Relaxed structures: Ca2Pd2Sn3Ge

In Ca2Pd2Sn3Ge, every Ge atom was replaced by Ga, In or Pb. Each began in the structure of Ca2Pd2Sn3Ge, and the atoms and the lattice relaxed within its symmetry.

Ca2Pd2GaSn3 (Cm), relaxed in PBEsol (VASP):
{"group": "Cm", "cell": {"a": 10.778, "b": 4.439, "c": 7.196, "beta": 90.36}, "sites": [["Ca", "2a", 0.0731, 0, 0.7527], ["Ca", "2a", 0.4255, 0.5, 0.2332], ["Ga", "2a", 0.3534, 0, 0.9511], ["Pd", "2a", 0.2087, 0, 0.2452], ["Pd", "2a", 0.2991, 0.5, 0.7631], ["Sn", "2a", 0.1328, 0.5, 0.045], ["Sn", "2a", 0.1431, 0.5, 0.4556], ["Sn", "2a", 0.3642, 0, 0.5541]]}

Ca2Pd2InSn3 (Cm), relaxed in PBEsol (VASP):
{"group": "Cm", "cell": {"a": 10.886, "b": 4.447, "c": 7.406, "beta": 90.63}, "sites": [["Ca", "2a", 0.0707, 0, 0.2489], ["Ca", "2a", 0.4293, 0.5, 0.7486], ["In", "2a", 0.3597, 0, 0.0469], ["Pd", "2a", 0.2057, 0, 0.746], ["Pd", "2a", 0.2926, 0.5, 0.2562], ["Sn", "2a", 0.1377, 0.5, 0.5467], ["Sn", "2a", 0.1436, 0.5, 0.9546], ["Sn", "2a", 0.3606, 0, 0.4522]]}

Ca2Pd2Sn3Pb (Cm), relaxed in PBEsol (VASP):
{"group": "Cm", "cell": {"a": 11.109, "b": 4.435, "c": 7.517, "beta": 90.39}, "sites": [["Ca", "2a", 0.0712, 0, 0.2512], ["Ca", "2a", 0.4296, 0.5, 0.7424], ["Pb", "2a", 0.3656, 0, 0.043], ["Pd", "2a", 0.1994, 0, 0.7442], ["Pd", "2a", 0.2924, 0.5, 0.2617], ["Sn", "2a", 0.137, 0.5, 0.5467], ["Sn", "2a", 0.149, 0.5, 0.9543], ["Sn", "2a", 0.3557, 0, 0.4565]]}

Ca2Pd2Sn3Pb (Cm), held on the lattice of Ca2Pd2Sn3Ge, relaxed in r2SCAN (VASP):
{"group": "Cm", "cell": {"a": 11.073, "b": 4.422, "c": 7.28, "beta": 91.68}, "sites": [["Ca", "2a", 0.0728, 0, 0.7482], ["Ca", "2a", 0.427, 0.5, 0.2578], ["Pb", "2a", 0.3684, 0, 0.9616], ["Pd", "2a", 0.1954, 0, 0.2538], ["Pd", "2a", 0.2964, 0.5, 0.7404], ["Sn", "2a", 0.1342, 0.5, 0.4524], ["Sn", "2a", 0.1469, 0.5, 0.0416], ["Sn", "2a", 0.3589, 0, 0.5443]]}

Ca2Pd2Sn3Pb (Cm), held on the lattice of Ca2Pd2Sn3Ge, relaxed in PBEsol (VASP):
{"group": "Cm", "cell": {"a": 10.903, "b": 4.381, "c": 7.257, "beta": 91.75}, "sites": [["Ca", "2a", 0.0732, 0, 0.7478], ["Ca", "2a", 0.4265, 0.5, 0.2584], ["Pb", "2a", 0.3684, 0, 0.9624], ["Pd", "2a", 0.1962, 0, 0.253], ["Pd", "2a", 0.2962, 0.5, 0.7411], ["Sn", "2a", 0.1338, 0.5, 0.4528], ["Sn", "2a", 0.1465, 0.5, 0.0406], ["Sn", "2a", 0.3593, 0, 0.5439]]}
